Relaxed structures: LaYAl2O6

Hydrostatic pressure was applied to LaYAl2O6. The atoms and the lattice relaxed at each pressure.

LaYAl2O6 (Imm2), relaxed in LAK (VASP):
{"group": "Imm2", "cell": {"a": 5.336, "b": 7.54, "c": 5.352}, "sites": [["Al", "4d", 0, 0.2495, 0.5003], ["La", "2a", 0, 0, 0.9992], ["O", "2a", 0, 0, 0.4434], ["O", "2b", 0, 0.5, 0.5814], ["O", "8e", 0.2415, 0.2871, 0.2404], ["Y", "2b", 0, 0.5, 0.0137]]}

LaYAl2O6 (Imm2), at 3 GPa, relaxed in r2SCAN (VASP):
{"group": "Imm2", "cell": {"a": 5.271, "b": 7.441, "c": 5.296}, "sites": [["Al", "4d", 0, 0.2497, 0.5003], ["La", "2a", 0, 0, 0.999], ["O", "2a", 0, 0, 0.4441], ["O", "2b", 0, 0.5, 0.5809], ["O", "8e", 0.2415, 0.2868, 0.2407], ["Y", "2b", 0, 0.5, 0.0128]]}

LaYAl2O6 (Imm2), at 3 GPa, relaxed in PBEsol (Quantum ESPRESSO):
{"group": "Imm2", "cell": {"a": 5.263, "b": 7.43, "c": 5.293}, "sites": [["Al", "4d", 0, 0.2497, 0.5004], ["La", "2a", 0, 0, 0.9983], ["O", "2a", 0, 0, 0.4408], ["O", "2b", 0, 0.5, 0.5855], ["O", "8e", 0.2409, 0.2893, 0.2401], ["Y", "2b", 0, 0.5, 0.0143]]}

LaYAl2O6 (Imm2), at 3 GPa, relaxed in LAK (VASP):
{"group": "Imm2", "cell": {"a": 5.31, "b": 7.499, "c": 5.33}, "sites": [["Al", "4d", 0, 0.2496, 0.5003], ["La", "2a", 0, 0, 0.9994], ["O", "2a", 0, 0, 0.4447], ["O", "2b", 0, 0.5, 0.5801], ["O", "8e", 0.2416, 0.2863, 0.2406], ["Y", "2b", 0, 0.5, 0.0126]]}

LaYAl2O6 (Imm2), at 6 GPa, relaxed in r2SCAN (VASP):
{"group": "Imm2", "cell": {"a": 5.248, "b": 7.404, "c": 5.276}, "sites": [["Al", "4d", 0, 0.2497, 0.5003], ["La", "2a", 0, 0, 0.9992], ["O", "2a", 0, 0, 0.4453], ["O", "2b", 0, 0.5, 0.5798], ["O", "8e", 0.2416, 0.2861, 0.2408], ["Y", "2b", 0, 0.5, 0.012]]}

LaYAl2O6 (Imm2), at 6 GPa, relaxed in PBEsol (Quantum ESPRESSO):
{"group": "Imm2", "cell": {"a": 5.238, "b": 7.391, "c": 5.272}, "sites": [["Al", "4d", 0, 0.2498, 0.5004], ["La", "2a", 0, 0, 0.9986], ["O", "2a", 0, 0, 0.442], ["O", "2b", 0, 0.5, 0.5844], ["O", "8e", 0.241, 0.2885, 0.2402], ["Y", "2b", 0, 0.5, 0.0134]]}

LaYAl2O6 (Imm2), at 6 GPa, relaxed in LAK (VASP):
{"group": "Imm2", "cell": {"a": 5.285, "b": 7.461, "c": 5.309}, "sites": [["Al", "4d", 0, 0.2497, 0.5003], ["La", "2a", 0, 0, 0.9995], ["O", "2a", 0, 0, 0.4459], ["O", "2b", 0, 0.5, 0.5789], ["O", "8e", 0.2417, 0.2855, 0.2408], ["Y", "2b", 0, 0.5, 0.0118]]}

LaYAl2O6 (Imm2), at 9 GPa, relaxed in r2SCAN (VASP):
{"group": "Imm2", "cell": {"a": 5.225, "b": 7.37, "c": 5.256}, "sites": [["Al", "4d", 0, 0.2498, 0.5003], ["La", "2a", 0, 0, 0.9993], ["O", "2a", 0, 0, 0.4464], ["O", "2b", 0, 0.5, 0.5787], ["O", "8e", 0.2417, 0.2854, 0.241], ["Y", "2b", 0, 0.5, 0.0112]]}

LaYAl2O6 (Imm2), at 9 GPa, relaxed in PBEsol (Quantum ESPRESSO):
{"group": "Imm2", "cell": {"a": 5.215, "b": 7.356, "c": 5.253}, "sites": [["Al", "4d", 0, 0.2499, 0.5004], ["La", "2a", 0, 0, 0.9988], ["O", "2a", 0, 0, 0.4431], ["O", "2b", 0, 0.5, 0.5834], ["O", "8e", 0.241, 0.2878, 0.2403], ["Y", "2b", 0, 0.5, 0.0126]]}

LaYAl2O6 (Imm2), at 9 GPa, relaxed in LAK (VASP):
{"group": "Imm2", "cell": {"a": 5.262, "b": 7.425, "c": 5.288}, "sites": [["Al", "4d", 0, 0.2497, 0.5003], ["La", "2a", 0, 0, 0.9997], ["O", "2a", 0, 0, 0.447], ["O", "2b", 0, 0.5, 0.5778], ["O", "8e", 0.2418, 0.2848, 0.241], ["Y", "2b", 0, 0.5, 0.011]]}

LaYAl2O6 (Imm2), at 12 GPa, relaxed in r2SCAN (VASP):
{"group": "Imm2", "cell": {"a": 5.204, "b": 7.338, "c": 5.237}, "sites": [["Al", "4d", 0, 0.2499, 0.5003], ["La", "2a", 0, 0, 0.9995], ["O", "2a", 0, 0, 0.4474], ["O", "2b", 0, 0.5, 0.5777], ["O", "8e", 0.2418, 0.2848, 0.2411], ["Y", "2b", 0, 0.5, 0.0105]]}

LaYAl2O6 (Imm2), at 12 GPa, relaxed in PBEsol (Quantum ESPRESSO):
{"group": "Imm2", "cell": {"a": 5.193, "b": 7.322, "c": 5.233}, "sites": [["Al", "4d", 0, 0.25, 0.5004], ["La", "2a", 0, 0, 0.999], ["O", "2a", 0, 0, 0.4442], ["O", "2b", 0, 0.5, 0.5824], ["O", "8e", 0.2411, 0.2872, 0.2405], ["Y", "2b", 0, 0.5, 0.0119]]}

LaYAl2O6 (Imm2), at 12 GPa, relaxed in LAK (VASP):
{"group": "Imm2", "cell": {"a": 5.24, "b": 7.392, "c": 5.269}, "sites": [["Al", "4d", 0, 0.2498, 0.5003], ["La", "2a", 0, 0, 0.9998], ["O", "2a", 0, 0, 0.448], ["O", "2b", 0, 0.5, 0.5767], ["O", "8e", 0.2419, 0.2842, 0.2412], ["Y", "2b", 0, 0.5, 0.0102]]}
